Relaxed structures: ScB2

Hydrostatic pressure was applied to ScB2. The atoms and the lattice relaxed at each pressure.

ScB2 (P6/mmm), at 1.5 GPa, relaxed in PBEsol (our DFT code):
{"group": "P6/mmm", "cell": {"a": 3.119, "c": 3.474}, "sites": [["B", "2d", "1/3", "2/3", 0.5], ["Sc", "1a", 0, 0, 0]]}

ScB2 (P6/mmm), at 1.5 GPa, relaxed in PBE (GPAW):
{"group": "P6/mmm", "cell": {"a": 3.133, "c": 3.505}, "sites": [["B", "2d", "1/3", "2/3", 0.5], ["Sc", "1a", 0, 0, 0]]}

ScB2 (P6/mmm), at 1.5 GPa, relaxed in r2SCAN (our DFT code):
{"group": "P6/mmm", "cell": {"a": 3.135, "c": 3.516}, "sites": [["B", "2d", "1/3", "2/3", 0.5], ["Sc", "1a", 0, 0, 0]]}

ScB2 (P6/mmm), at 3 GPa, relaxed in PBEsol (our DFT code):
{"group": "P6/mmm", "cell": {"a": 3.112, "c": 3.464}, "sites": [["B", "2d", "1/3", "2/3", 0.5], ["Sc", "1a", 0, 0, 0]]}

ScB2 (P6/mmm), at 6 GPa, relaxed in PBEsol (our DFT code):
{"group": "P6/mmm", "cell": {"a": 3.099, "c": 3.445}, "sites": [["B", "2d", "1/3", "2/3", 0.5], ["Sc", "1a", 0, 0, 0]]}
